Trigonal HfMn3Li8 from first principles

HfMn3Li8 was built from HfZr3Zn8 (P3m1) by replacing Zr by Mn, then replacing Zn by Li.

The geometry is from r2SCAN (VASP, 520 eV cutoff) under symmetry constraints. Values from PBEsol (GPAW) follow a separate relaxation.

Computing times, on virtual CPUs of a shared Intel Xeon server
Method | k-points | One run
r2SCAN (VASP) | 8×8×4 | not given
r2SCAN (GPAW) | 8×8×4 | 8.8 min on 8 CPUs
PBEsol (GPAW) | 8×8×4 | 2.1 min on 8 CPUs
PBEsol+DMFT (w2dynamics) | 8×8×4 | not given
One run is the wall time to compute the 12-atom cell from scratch, at fixed geometry with those k-points, plus any analysis of its bands, orbitals and charges, which differs between methods. DMFT's k-points and times are for primitive cells, which can have fewer atoms, and one run covers its bands and all the iterations of its loop.

A machine-learned potential finds that this structure, once disturbed, distorts and gains at least 34 meV per atom. r2SCAN tends to overstate a metal's moments. The formation energy's elemental references include antiferromagnetic fcc Mn. Bulk HfMn3Li8 was computed with parallel spins. At its relaxed geometry under PBEsol, one antiparallel start ends about 115 meV per magnetic atom lower, so the moment, gap and stability given are not the ground state's.

{"space_group": "P3m1 (No. 156)", "abc_angstrom": [5.206, 5.206, 8.65], "angles": [90, 90, 120], "sites": [["Li", "1c", 0.6667, 0.3333, 0.4284], ["Li", "1c", 0.6667, 0.3333, 0.9335], ["Li", "3d", 0.0155, 0.5078, 0.1887], ["Li", "3d", 0.3213, 0.1607, 0.679], ["Mn", "1a", 0, 0, 0.3568], ["Mn", "1b", 0.3333, 0.6667, 0.501], ["Mn", "1b", 0.3333, 0.6667, 0.8839], ["Hf", "1a", 0, 0, 0.9979]]}

Property | r2SCAN | PBEsol
Formation energy (eV/atom) | 0.273 | 0.499
Spin moment per atom (μB) | 1.02 | 0.91
Volume per atom (Å³) | 16.92 | 15.70

It has no band gap in r2SCAN, and the states at the Fermi level are mainly Mn d and Hf d. Dynamical mean-field theory (PBEsol+DMFT in w2dynamics; U = 6 eV and J = 0.76 eV on Mn d) describes the paramagnet at 600 K. Such results depend on U and J. The paramagnet is a metal whose carriers scatter strongly off the large moments of Mn, so no mass enhancement is given. It has unscreened d moments of up to 3.9 μB.

At 0 K, the machine-learned potential MACE-MPA-0 finds it unstable, with imaginary vibration at the zone centre (down to 50i cm⁻¹). In r2SCAN it is unstable against its elements.